Relaxed structures: CoPt2Ni

In CoPt2Ni, every Ni atom was replaced by Al or Cu. Each began in the structure of CoPt2Ni, and the atoms and the lattice relaxed within its symmetry.

CoPt2Ni (R3m), spin-polarized, relaxed in PBEsol (VASP):
{"group": "R3m", "cell": {"a": 2.662, "c": 25.539}, "sites": [["Co", "3a", 0, 0, 0.4952], ["Ni", "3a", 0, 0, 0.7553], ["Pt", "3a", 0, 0, 0.0056], ["Pt", "3a", 0, 0, 0.2439]]}

CoPt2Al (R3m), held on the lattice of CoPt2Ni, spin-polarized, relaxed in PBEsol (VASP):
{"group": "R3m", "cell": {"a": 2.662, "c": 25.539}, "sites": [["Al", "3a", 0, 0, 0.2451], ["Co", "3a", 0, 0, 0.5052], ["Pt", "3a", 0, 0, 0.7566], ["Pt", "3a", 0, 0, 0.993]]}
